Cubic PbCaZrHfO6 from first principles

PbCaZrHfO6 was derived from SrCaZrTiO6 (F-43m) by replacing Sr by Pb, then replacing Ti by Hf.

Method
The geometry is from PBE (VASP, 520 eV cutoff) under symmetry constraints. Single-point runs followed with TASK (GPAW). Values from the machine-learned potential SevenNet-0 follow a separate relaxation.

Computing times, on virtual CPUs of a shared server
Method | k-points | One run
PBE (VASP) | 7×7×7 | not given
TASK (GPAW) | 7×7×7 | 12 min on 2 CPUs
SevenNet-0 | n/a | under 1 s on 1 CPU
One run is the wall time to compute the 10-atom cell from scratch, at fixed geometry with those k-points, plus any analysis of its bands, orbitals and charges, which differs between methods.

A machine-learned potential finds that this structure, once disturbed, distorts and gains at least 96 meV per atom. Spin-orbit coupling is left out of the properties listed below, though the crystal holds Pb.

Properties
Method | Band gap (eV) | Formation energy (eV/atom) | Volume per atom (Å³) | Harmonic-mean electron mass (m_e)
PBE | 3.04 | −2.856 | 14.25 | 0.387
SevenNet-0 | n/a | −2.842 | 14.38 | n/a
TASK | 4.40 | n/a | n/a | n/a

In PBE the gap is indirect; the valence edge is mainly O p; the conduction edge is mainly Pb p.

Stability
At 0 K, SevenNet-0 finds it unstable, with imaginary vibration at the zone centre (down to 200i cm⁻¹).

Structure
data_PbCaZrHfO6
_symmetry_space_group_name_H-M 'F-43m'
_symmetry_Int_Tables_number 216
_cell_length_a 8.291
_cell_length_b 8.291
_cell_length_c 8.291
_cell_angle_alpha 90
_cell_angle_beta 90
_cell_angle_gamma 90
loop_
_atom_site_label
_atom_site_fract_x
_atom_site_fract_y
_atom_site_fract_z
O1 0 0 0.2489
Ca1 0.25 0.25 0.75
Hf1 0 0 0
Pb1 0.25 0.25 0.25
Zr1 0 0 0.5

Hf has 6 O at 2.06 Å; Zr has 6 O at 2.08 Å.